Relaxed structures: ZrCo3B2

In ZrCo3B2, one Zr atom in 6 (site 1 of 2) was replaced by V or W. All runs used one cell of 36 atoms, in which the atoms and the lattice relaxed.

V substituting for Zr (site 1 of 2) in ZrCo3B2 (R-3m), 1 in 6, spin-polarized, relaxed in r2SCAN:
{"group": "R-3m", "cell": {"a": 8.33, "c": 17.777}, "sites": [["B", "18f", 0, 0.3793, 0], ["B", "18g", 0, 0.3783, 0.5], ["Co", "18h", 0.0003, 0.5001, 0.2516], ["Co", "18h", 0.0048, 0.5024, 0.9016], ["Co", "18h", 0.0056, 0.5028, 0.5992], ["V", "3a", 0, 0, 0], ["Zr", "3b", 0, 0, 0.5], ["Zr", "6c", 0, 0, 0.1582], ["Zr", "6c", 0, 0, 0.3332]]}

V substituting for Zr (site 1 of 2) in ZrCo3B2 (R-3m), 1 in 6, spin-polarized, relaxed in PBEsol:
{"group": "R-3m", "cell": {"a": 8.305, "c": 17.676}, "sites": [["B", "18f", 0, 0.3797, 0], ["B", "18g", 0, 0.3789, 0.5], ["Co", "18h", 0.0007, 0.5003, 0.7483], ["Co", "18h", 0.004, 0.502, 0.9014], ["Co", "18h", 0.0059, 0.503, 0.5995], ["V", "3a", 0, 0, 0], ["Zr", "3b", 0, 0, 0.5], ["Zr", "6c", 0, 0, 0.1586], ["Zr", "6c", 0, 0, 0.3329]]}

W substituting for Zr (site 1 of 2) in ZrCo3B2 (R-3m), 1 in 6, relaxed in r2SCAN:
{"group": "R-3m", "cell": {"a": 8.349, "c": 17.715}, "sites": [["B", "18f", 0, 0.3806, 0], ["B", "18g", 0, 0.3792, 0.5], ["Co", "18h", 0.0002, 0.5001, 0.7478], ["Co", "18h", 0.0028, 0.5014, 0.9012], ["Co", "18h", 0.0039, 0.502, 0.5994], ["W", "3a", 0, 0, 0], ["Zr", "3b", 0, 0, 0.5], ["Zr", "6c", 0, 0, 0.1575], ["Zr", "6c", 0, 0, 0.3322]]}

W substituting for Zr (site 1 of 2) in ZrCo3B2 (R-3m), 1 in 6, relaxed in PBEsol:
{"group": "R-3m", "cell": {"a": 8.32, "c": 17.659}, "sites": [["B", "18f", 0, 0.3807, 0], ["B", "18g", 0, 0.3793, 0.5], ["Co", "18h", 0.0009, 0.5005, 0.7479], ["Co", "18h", 0.0025, 0.5012, 0.9011], ["Co", "18h", 0.0039, 0.5019, 0.5995], ["W", "3a", 0, 0, 0], ["Zr", "3b", 0, 0, 0.5], ["Zr", "6c", 0, 0, 0.1581], ["Zr", "6c", 0, 0, 0.3322]]}

W substituting for Zr (site 1 of 2) in ZrCo3B2 (R-3m), 1 in 6, relaxed in HSE06:
{"group": "R-3m", "cell": {"a": 8.323, "c": 17.566}, "sites": [["B", "18f", 0, 0.3795, 0], ["B", "18g", 0, 0.3779, 0.5], ["Co", "18h", 0.0015, 0.5007, 0.2521], ["Co", "18h", 0.0036, 0.5018, 0.9013], ["Co", "18h", 0.0039, 0.502, 0.5993], ["W", "3a", 0, 0, 0], ["Zr", "3b", 0, 0, 0.5], ["Zr", "6c", 0, 0, 0.1563], ["Zr", "6c", 0, 0, 0.3315]]}
